Relaxed structures: InAlP2

In InAlP2, every In atom was replaced by Ga or Sb. Each began in the structure of InAlP2, and the atoms and the lattice relaxed within its symmetry.

InAlP2 (R3m), relaxed in SCAN (VASP):
{"group": "R3m", "cell": {"a": 4.008, "c": 19.679}, "sites": [["Al", "3a", 0, 0, 0.4998], ["In", "3a", 0, 0, 0.0007], ["P", "3a", 0, 0, 0.1303], ["P", "3a", 0, 0, 0.6192]]}

GaAlP2 (R3m), relaxed in SCAN (VASP):
{"group": "R3m", "cell": {"a": 3.857, "c": 18.909}, "sites": [["Al", "3a", 0, 0, 0.5001], ["Ga", "3a", 0, 0, 0.9998], ["P", "3a", 0, 0, 0.3752], ["P", "3a", 0, 0, 0.8749]]}

SbAlP2 (R3m), unstable to distortion according to a learned potential, relaxed in SCAN (VASP):
{"group": "R3m", "cell": {"a": 3.853, "c": 24.532}, "sites": [["Al", "3a", 0, 0, 0.4961], ["P", "3a", 0, 0, 0.3954], ["P", "3a", 0, 0, 0.8524], ["Sb", "3a", 0, 0, 0.0061]]}

GaAlP2 (R3m), held on the lattice of InAlP2, relaxed in SCAN (VASP):
{"group": "R3m", "cell": {"a": 4.009, "c": 19.679}, "sites": [["Al", "3a", 0, 0, 0.4998], ["Ga", "3a", 0, 0, 0.0003], ["P", "3a", 0, 0, 0.1253], ["P", "3a", 0, 0, 0.6246]]}
